Relaxed structures: Cu3AsS2Se2

In Cu3AsS2Se2, one As atom in 4 was replaced by P or Sn. All runs used one cell of 32 atoms, in which the atoms and the lattice relaxed.

Cu3AsS2Se2 (C2), relaxed in r2SCAN (VASP):
{"group": "C2", "cell": {"a": 12.006, "b": 5.402, "c": 5.42, "beta": 116.31}, "sites": [["As", "2b", 0, 0.4635, 0.5], ["Cu", "2a", 0, 0.9962, 0], ["Cu", "4c", 0.2499, 0.9786, 0.7214], ["S", "4c", 0.1247, 0.2266, 0.3744], ["Se", "4c", 0.1303, 0.7268, 0.8798]]}

Cu3AsS2Se2 (C2), relaxed in PBEsol (VASP):
{"group": "C2", "cell": {"a": 11.936, "b": 5.377, "c": 5.397, "beta": 116.42}, "sites": [["As", "2b", 0, 0.4622, 0.5], ["Cu", "2a", 0, 0.9973, 0], ["Cu", "4c", 0.25, 0.4786, 0.277], ["S", "4c", 0.1269, 0.222, 0.3715], ["Se", "4c", 0.1314, 0.7315, 0.8849]]}

Cu3AsS2Se2 (C2), relaxed in vdW-DF2 (VASP):
{"group": "C2", "cell": {"a": 12.591, "b": 5.656, "c": 5.676, "beta": 116.56}, "sites": [["As", "2b", 0, 0.4612, 0.5], ["Cu", "2a", 0, 0.0014, 0], ["Cu", "4c", 0.2497, 0.9769, 0.7241], ["S", "4c", 0.1284, 0.2207, 0.371], ["Se", "4c", 0.1302, 0.7329, 0.8852]]}

P substituting for As in Cu3AsS2Se2 (C2), 1 in 4, relaxed in r2SCAN (VASP):
32
Lattice="-2.3958 5.3847 4.8395 -2.3958 -5.3847 4.8395 11.9319 0 0.0066" pbc="T T T"
Cu 8.238 -0.111 1.377
S 0.583 1.211 1.792
S 6.417 -1.393 1.856
P 4.768 -0.198 2.423
As -1.198 2.492 2.42
S 3.119 -1.393 2.991
S 8.954 1.211 3.054
Cu 7.193 -2.772 3.503
Cu 1.298 -0.111 3.469
Cu 7.202 2.553 3.487
Se 5.367 1.144 4.166
Se 5.422 -4.178 4.263
Se -0.502 -1.489 4.254
Se -0.577 3.93 4.253
Cu 3.607 -2.716 4.845
Cu 3.533 2.668 4.841
Cu -2.343 -0.018 4.86
Se 7.717 -1.455 5.432
Se 1.718 1.207 5.423
Se 7.643 3.896 5.431
Se 1.774 -4.241 5.519
Cu -0.062 -2.832 6.199
Cu 5.878 -0.119 6.169
Cu -0.052 2.613 6.183
S 4.16 -1.476 6.657
S -1.775 1.245 6.683
As 2.372 -0.204 7.263
As -3.594 2.498 7.259
S 6.52 1.245 7.843
S 0.585 -1.476 7.868
Cu -1.133 -0.119 8.356
Cu 7.088 -0.018 9.665

P substituting for As in Cu3AsS2Se2 (C2), 1 in 4, relaxed in PBEsol (VASP):
32
Lattice="-2.3843 5.3521 4.8135 -2.3843 -5.3521 4.8135 11.8604 0 -0.0005" pbc="T T T"
Cu 8.183 -0.112 1.371
S 6.398 -1.406 1.83
S 0.608 1.18 1.76
P 4.738 -0.197 2.407
As -1.192 2.468 2.407
S 3.078 -1.406 2.983
S 8.868 1.18 3.053
Cu 1.294 -0.112 3.442
Cu 7.142 -2.75 3.483
Cu 7.154 2.538 3.473
Se -0.493 -1.455 4.25
Se 5.336 1.157 4.167
Se -0.576 3.93 4.25
Se 5.391 -4.135 4.26
Cu 3.575 -2.699 4.81
Cu -2.326 -0.016 4.841
Cu 3.517 2.653 4.817
Se 7.668 -1.422 5.377
Se 1.701 1.217 5.366
Se 7.585 3.897 5.377
Se 1.755 -4.195 5.459
Cu 5.841 -0.119 6.131
Cu -0.05 2.602 6.144
Cu -0.062 -2.814 6.154
S 4.157 -1.492 6.605
S -1.735 1.222 6.634
As 2.354 -0.209 7.22
As -3.576 2.479 7.22
S 0.55 -1.492 7.835
S 6.443 1.222 7.806
Cu -1.134 -0.119 8.309
Cu 7.034 -0.016 9.599

P substituting for As in Cu3AsS2Se2 (C2), 1 in 4, relaxed in vdW-DF2 (VASP):
32
Lattice="-2.517 5.6377 5.0653 -2.517 -5.6377 5.0653 12.5214 0 -0.0002" pbc="T T T"
Cu 8.647 -0.111 1.446
S 0.669 1.236 1.838
S 6.717 -1.464 1.95
P 5.002 -0.219 2.533
As -1.259 2.591 2.533
S 3.288 -1.464 3.115
S 9.336 1.236 3.227
Cu 1.358 -0.111 3.619
Cu 7.528 -2.918 3.713
Cu 7.544 2.669 3.674
Se 5.621 1.208 4.387
Se 5.67 -4.353 4.496
Se -0.525 -1.527 4.458
Se -0.623 4.155 4.459
Cu 3.689 2.802 5.041
Cu 3.798 -2.835 5.089
Cu -2.461 0.008 5.092
Se 1.817 1.284 5.634
Se 1.866 -4.429 5.743
Se 8.111 -1.483 5.671
Se 8.013 4.111 5.672
Cu -0.04 2.72 6.417
Cu -0.057 -2.969 6.457
Cu 6.169 -0.136 6.477
S 4.407 -1.582 6.959
S -1.799 1.289 6.973
As 2.485 -0.229 7.598
As -3.776 2.606 7.598
S 0.563 -1.582 8.236
S 6.769 1.289 8.222
Cu -1.199 -0.136 8.718
Cu 7.432 0.008 10.103

Sn substituting for As in Cu3AsS2Se2 (C2), 1 in 4, relaxed in r2SCAN (VASP):
32
Lattice="-2.4208 5.4205 4.8672 -2.4208 -5.4205 4.8672 12.0876 0 0.0222" pbc="T T T"
Cu 0.073 -0.015 0.036
Cu 8.439 -0.117 1.341
S 6.751 -1.549 1.815
S 0.63 1.241 1.854
Sn 4.833 -0.192 2.445
As -1.21 2.509 2.434
S 9.037 1.241 3.035
S 2.915 -1.549 3.074
Cu 7.349 -2.878 3.546
Cu 1.228 -0.117 3.549
Cu 7.333 2.621 3.545
Se 5.483 -4.179 4.3
Se -0.624 -1.45 4.289
Se -0.523 3.925 4.289
Se 5.52 1.291 4.389
Cu 3.635 -2.719 4.9
Cu 9.594 -0.015 4.854
Cu 3.611 2.702 4.856
Se 1.726 -4.13 5.368
Se 7.769 -1.495 5.468
Se 1.762 1.241 5.456
Se 7.87 3.971 5.467
Cu -0.087 -2.8 6.211
Cu -0.103 2.543 6.21
Cu 5.983 -0.123 6.279
S 4.233 -1.482 6.709
S -1.86 1.202 6.652
As 2.413 -0.196 7.312
As -3.631 2.519 7.301
S 0.592 -1.482 7.915
S 6.685 1.202 7.972
Cu -1.157 -0.123 8.344

Sn substituting for As in Cu3AsS2Se2 (C2), 1 in 4, relaxed in PBEsol (VASP):
32
Lattice="-2.4067 5.3879 4.8405 -2.4067 -5.3879 4.8405 12.0064 0 0.0168" pbc="T T T"
Cu 0.073 -0.013 0.036
Cu 8.38 -0.12 1.325
S 6.722 -1.555 1.792
S 0.656 1.211 1.832
Sn 4.8 -0.191 2.429
As -1.203 2.486 2.42
S 8.943 1.211 3.025
S 2.878 -1.555 3.065
Cu 7.297 -2.854 3.526
Cu 1.22 -0.12 3.532
Cu 7.279 2.607 3.525
Se 5.449 -4.134 4.294
Se -0.618 -1.419 4.29
Se -0.516 3.923 4.284
Se 5.485 1.298 4.382
Cu 9.527 -0.013 4.821
Cu 3.583 2.686 4.829
Cu 3.61 -2.702 4.869
Se 1.709 -4.09 5.316
Se 7.709 -1.465 5.413
Se 1.744 1.254 5.404
Se 7.811 3.969 5.408
Cu -0.086 -2.781 6.173
Cu 5.94 -0.12 6.243
Cu -0.104 2.534 6.172
S -1.82 1.173 6.597
S 4.226 -1.492 6.658
As 2.393 -0.197 7.269
As -3.61 2.5 7.261
S 0.56 -1.492 7.881
S 6.606 1.173 7.941
Cu -1.154 -0.12 8.296

Sn substituting for As in Cu3AsS2Se2 (C2), 1 in 4, relaxed in vdW-DF2 (VASP):
32
Lattice="-2.5436 5.6714 5.0925 -2.5436 -5.6714 5.0925 12.6607 0 0.0034" pbc="T T T"
Cu 0.046 0.011 0.026
Cu 8.825 -0.135 1.399
S 7.052 -1.621 1.889
S 0.703 1.259 1.905
Sn 5.059 -0.186 2.548
As -1.272 2.607 2.546
S 3.065 -1.621 3.207
S 9.414 1.259 3.19
Cu 7.671 -3 3.712
Cu 1.292 -0.135 3.697
Cu 7.67 2.732 3.7
Se 5.727 -4.357 4.509
Se -0.647 -1.495 4.502
Se -0.587 4.142 4.498
Se 5.759 1.364 4.59
Cu 3.803 -2.827 5.114
Cu 10.071 0.011 5.07
Cu 3.771 2.844 5.074
Se 1.815 -4.307 5.598
Se 8.16 -1.529 5.691
Se 1.846 1.314 5.679
Se 8.22 4.176 5.686
Cu -0.097 -2.94 6.489
Cu -0.097 2.671 6.477
Cu 6.268 -0.142 6.551
S -1.89 1.24 6.949
S 4.473 -1.582 6.991
As 2.515 -0.219 7.64
As -3.815 2.624 7.639
S 0.557 -1.582 8.29
S 6.92 1.24 8.332
Cu -1.238 -0.142 8.73
